Relaxed structures: HfZr3O8

The Zr and Hf atoms of HfZr3O8 were arranged in different patterns on the sites that they share. All patterns used one cell of 24 atoms with 8 of these sites, and the atoms and the lattice relaxed.

HfZr3O8 (I-42m), relaxed in PBE (VASP):
{"group": "I-42m", "cell": {"a": 5.111, "c": 21.07}, "sites": [["Hf", "4e", 0, 0, 0.3746], ["O", "8i", 0.2473, 0.2473, 0.4232], ["O", "8i", 0.2481, 0.2481, 0.0487], ["O", "8i", 0.2486, 0.2486, 0.6732], ["O", "8i", 0.2496, 0.2496, 0.2987], ["Zr", "4c", 0, 0.5, 0], ["Zr", "4d", 0, 0.5, 0.25], ["Zr", "4e", 0, 0, 0.1247]]}

HfZr3O8 (C2/c), relaxed in PBE (VASP):
{"group": "C2/c", "cell": {"a": 7.228, "b": 21.071, "c": 5.111, "beta": 135.0}, "sites": [["Hf", "4e", 0, 0.3122, 0.25], ["O", "8f", 0.2472, 0.3605, 0.2486], ["O", "8f", 0.2475, 0.264, 0.7461], ["O", "8f", 0.2488, 0.1114, 0.2483], ["O", "8f", 0.2497, 0.014, 0.7508], ["Zr", "4e", 0, 0.0625, 0.25], ["Zr", "4e", 0, 0.1877, 0.75], ["Zr", "4e", 0, 0.4371, 0.75]]}
